Computed properties of Mg2Ga2Sn3 (P-1)

Mg2Ga2Sn3 was modelled from In2Ga2Sn3 (P-1) by replacing In by Mg.

Method
The DFT code relaxed the cell in PBEsol, with the DFT code's soft PAW datasets, plane waves to 420 eV, Gaussian smearing of 0.1 eV. A copy was also relaxed with the hybrid HSE06 and r2SCAN.

Computing times, on virtual CPUs of a shared AMD EPYC server
Method | k-points | One run
PBEsol | 10×7×6 | 2 min on 1 CPU
r2SCAN | 10×7×6 | 1.8 min on 1 CPU
HSE06 | 8×6×5 | 98 s on 6 CPUs
One run is the wall time to compute the 7-atom cell from scratch, at fixed geometry with those k-points, plus any analysis of its bands, orbitals and charges, which differs between methods.

The cell's proportions changed by 49% as it relaxed. A machine-learned potential finds that this structure, once disturbed, distorts and gains at least 11 meV per atom. PBEsol: This metal's shear constants change too much with the k-mesh or smearing to give. HSE06 tends to make a metal's bands too wide and its moments too large, so a GGA is often nearer to measurement. The density of states is a broadened average over interpolated bands, and can be 20% or more from the value at the Fermi level itself.

Properties
Formation energy (eV/atom): PBEsol gives −0.038, HSE06 gives 0.024, r2SCAN gives 0.050
Volume per atom (Å³): PBEsol gives 23.25, HSE06 gives 24.00, r2SCAN gives 23.80
Density of states at E_F (states/eV per atom): PBEsol gives 0.42, HSE06 gives 0.33, r2SCAN gives 0.36
Highest phonon at Γ (cm⁻¹): PBEsol gives 203, r2SCAN gives 206

It has no band gap in PBEsol. It has none in HSE06 either.

Stability
The machine-learned potential PET-MAD-S 1.6 relaxes the crystal into a higher symmetry, or very nearly so.

Structure
Triclinic, P-1 (No. 2), with a = 3.374 Å, b = 6.432 Å, c = 8.228 Å, α = 71.7°, β = 78.9°, γ = 75.3°
Ga 2i (0.660, 0.596, 0.085)
Mg 2i (0.618, 0.090, 0.671)
Sn 1a (0, 0, 0), 2i (0.126, 0.372, 0.373)